Relaxed structures: W3S5Se

In W3S5Se, one W atom in 9 (next to 5 S and 1 Se) was replaced by Nb, Mo or Ta. All runs used one cell of 27 atoms, in which the atoms and the lattice relaxed.

W3S5Se (Cm), relaxed in PBE+D3(BJ) (VASP):
{"group": "Cm", "cell": {"a": 12.367, "b": 3.178, "c": 9.561, "beta": 121.38}, "sites": [["S", "2a", 0.1047, 0, 0.4727], ["S", "2a", 0.1686, 0.5, 0.0863], ["S", "2a", 0.2754, 0.5, 0.8066], ["S", "2a", 0.3321, 0, 0.4143], ["S", "2a", 0.4384, 0, 0.1395], ["Se", "2a", 0.0131, 0, 0.7476], ["W", "2a", 0.1633, 0.5, 0.3339], ["W", "2a", 0.3303, 0, 0.6647], ["W", "2a", 0.4995, 0.5, 0.0032]]}

W3S5Se (Cm), relaxed in optB88-vdW (CP2K):
{"group": "Cm", "cell": {"a": 12.822, "b": 3.22, "c": 9.786, "beta": 122.27}, "sites": [["S", "2a", 0.1086, 0, 0.4719], ["S", "2a", 0.1648, 0.5, 0.0878], ["S", "2a", 0.2795, 0.5, 0.8052], ["S", "2a", 0.3279, 0, 0.415], ["S", "2a", 0.4421, 0, 0.1384], ["Se", "2a", 0.0094, 0, 0.7487], ["W", "2a", 0.1631, 0.5, 0.3339], ["W", "2a", 0.3304, 0, 0.6644], ["W", "2a", 0.4996, 0.5, 0.0034]]}

Nb substituting for W (next to 5 S and 1 Se) in W3S5Se (Cm), 1 in 9, relaxed in PBE+D3(BJ) (VASP):
27
Lattice="6.0856 -4.804 0.0618 -6.0856 -4.804 -0.0618 -1.1553 -4.804 -8.2313" pbc="T T T"
W -1.18 -11.216 -8.195
Nb -1.182 -8.007 -8.207
W 4.906 -9.601 -8.133
S -5.603 -8.007 -7.566
S 0.495 -9.637 -7.495
S 0.495 -6.376 -7.495
S -2.616 -9.638 -7.077
S -2.616 -6.375 -7.077
S 3.477 -8.007 -7.032
W -0.812 -9.618 -5.482
W -0.812 -6.396 -5.482
W 5.272 -8.007 -5.421
S -5.229 -6.408 -4.868
S 0.853 -8.007 -4.809
S 0.857 -4.801 -4.806
S -2.216 -8.007 -4.362
S -2.224 -4.803 -4.358
S 3.861 -6.406 -4.296
W -0.412 -8.007 -2.764
W -0.415 -4.8 -2.77
W 5.671 -6.409 -2.708
Se 1.411 -6.403 -2.058
Se -4.674 -4.806 -2.12
Se 1.426 -3.203 -2.09
S -1.783 -6.404 -1.609
S -1.809 -3.203 -1.643
S 4.303 -4.805 -1.548

Nb substituting for W (next to 5 S and 1 Se) in W3S5Se (Cm), 1 in 9, relaxed in optB88-vdW (CP2K):
27
Lattice="6.3108 -4.8713 0.0402 -6.3108 -4.8713 -0.0402 -1.1677 -4.8713 -8.3465" pbc="T T T"
W -1.192 -11.375 -8.306
W 5.119 -9.734 -8.266
Nb -1.194 -8.119 -8.321
S 0.472 -12.99 -7.601
S 0.489 -9.78 -7.588
S 0.489 -6.457 -7.588
S -2.635 -9.781 -7.175
S 3.687 -8.119 -7.155
S -2.635 -6.456 -7.175
W -0.824 -9.754 -5.558
W -0.824 -6.483 -5.558
W 5.485 -8.119 -5.518
S 0.848 -11.37 -4.872
S 0.844 -8.119 -4.876
S 0.848 -4.868 -4.872
S -2.228 -8.119 -4.425
S 4.074 -6.497 -4.38
S -2.237 -4.87 -4.42
W -0.415 -8.119 -2.805
W 5.893 -6.499 -2.772
W -0.418 -4.867 -2.813
Se 1.418 -6.493 -2.085
Se -4.893 -4.873 -2.126
Se 1.435 -3.248 -2.126
S -1.816 -3.247 -1.68
S -1.783 -6.494 -1.637
S 4.528 -4.873 -1.597

Mo substituting for W (next to 5 S and 1 Se) in W3S5Se (Cm), 1 in 9, relaxed in PBE+D3(BJ) (VASP):
27
Lattice="6.178 -4.7676 0.0452 -6.178 -4.7676 -0.0452 -1.1507 -4.7676 -8.1693" pbc="T T T"
W -1.173 -11.123 -8.14
W 5.005 -9.537 -8.095
Mo -1.173 -7.946 -8.143
S 0.498 -9.536 -7.454
S -5.678 -7.946 -7.499
S 0.498 -6.356 -7.454
S -2.613 -9.536 -7.04
S 3.563 -7.946 -6.994
S -2.613 -6.356 -7.04
W -0.812 -9.537 -5.446
W 5.367 -7.946 -5.397
W -0.812 -6.355 -5.446
S 0.871 -11.125 -4.775
S 0.868 -7.946 -4.777
S 0.871 -4.767 -4.775
S -2.234 -7.946 -4.321
S 3.943 -6.358 -4.274
S -2.235 -4.767 -4.319
W -0.412 -7.946 -2.74
W 5.766 -6.361 -2.694
W -0.412 -4.764 -2.74
Se -4.748 -4.769 -2.095
Se 1.43 -6.355 -2.05
Se 1.429 -3.178 -2.046
S -1.802 -6.355 -1.59
S -1.801 -3.178 -1.591
S 4.376 -4.77 -1.545

Mo substituting for W (next to 5 S and 1 Se) in W3S5Se (Cm), 1 in 9, relaxed in optB88-vdW (CP2K):
27
Lattice="6.4021 -4.8331 0.0211 -6.4021 -4.8331 -0.0211 -1.1597 -4.8331 -8.282" pbc="T T T"
Mo -1.181 -8.055 -8.254
W -1.182 -11.277 -8.249
W -1.182 -4.834 -8.249
S 0.492 -12.888 -7.548
S 0.495 -9.675 -7.546
S 0.495 -6.436 -7.546
S -2.629 -9.675 -7.137
S 3.774 -8.055 -7.119
S -2.629 -6.436 -7.137
W -0.822 -9.67 -5.52
W 5.58 -8.055 -5.496
W -0.822 -6.44 -5.52
S 0.864 -11.279 -4.839
S 0.861 -8.055 -4.842
S 0.864 -4.832 -4.839
S -2.243 -8.055 -4.384
S 4.157 -6.445 -4.359
S -2.245 -4.832 -4.38
W -0.413 -8.055 -2.781
W 5.988 -6.449 -2.76
W -0.414 -4.828 -2.781
Se 1.436 -6.442 -2.074
Se -4.966 -4.835 -2.096
Se 1.439 -3.222 -2.08
S -1.802 -6.442 -1.618
S 4.6 -4.835 -1.597
S -1.808 -3.222 -1.627

Ta substituting for W (next to 5 S and 1 Se) in W3S5Se (Cm), 1 in 9, relaxed in PBE+D3(BJ) (VASP):
27
Lattice="6.0924 -4.8037 0.0643 -6.0924 -4.8037 -0.0643 -1.1598 -4.8037 -8.2306" pbc="T T T"
W -1.184 -11.217 -8.197
Ta -1.187 -8.006 -8.205
W 4.908 -9.599 -8.133
S -5.615 -8.006 -7.569
S 0.491 -9.634 -7.496
S 0.491 -6.378 -7.496
S -2.62 -9.634 -7.077
S -2.62 -6.378 -7.077
S 3.48 -8.006 -7.028
W -0.814 -9.615 -5.479
W -0.814 -6.397 -5.479
W 5.276 -8.006 -5.417
S 0.855 -11.211 -4.806
S 0.852 -8.006 -4.807
S 0.855 -4.802 -4.806
S -2.219 -8.006 -4.359
S -2.227 -4.803 -4.356
S 3.865 -6.405 -4.292
W -0.413 -8.006 -2.763
W -0.416 -4.803 -2.77
W 5.676 -6.405 -2.706
Se 1.412 -6.404 -2.06
Se -4.681 -4.805 -2.125
Se 1.425 -3.202 -2.09
S -1.786 -6.405 -1.609
S -1.81 -3.202 -1.639
S 4.306 -4.804 -1.544

Ta substituting for W (next to 5 S and 1 Se) in W3S5Se (Cm), 1 in 9, relaxed in optB88-vdW (CP2K):
27
Lattice="6.3139 -4.8668 0.0384 -6.3139 -4.8668 -0.0384 -1.1659 -4.8668 -8.3397" pbc="T T T"
W -1.191 -11.365 -8.304
W 5.123 -9.724 -8.266
Ta -1.193 -8.111 -8.312
S 0.473 -12.978 -7.596
S 0.484 -9.759 -7.588
S 0.484 -6.464 -7.588
S -2.63 -9.759 -7.177
S 3.691 -8.111 -7.152
S -2.63 -6.464 -7.177
W -0.823 -9.741 -5.55
W -0.823 -6.481 -5.55
W 5.489 -8.111 -5.515
S 0.85 -11.357 -4.869
S 0.848 -8.111 -4.87
S 0.85 -4.865 -4.869
S -2.23 -8.111 -4.417
S 4.078 -6.49 -4.377
S -2.236 -4.866 -4.416
W -0.415 -8.111 -2.802
W 5.897 -6.489 -2.771
W -0.417 -4.867 -2.809
Se 1.421 -6.489 -2.085
Se -4.892 -4.867 -2.123
Se 1.434 -3.245 -2.114
S -1.807 -3.245 -1.664
S -1.786 -6.489 -1.636
S 4.528 -4.867 -1.597
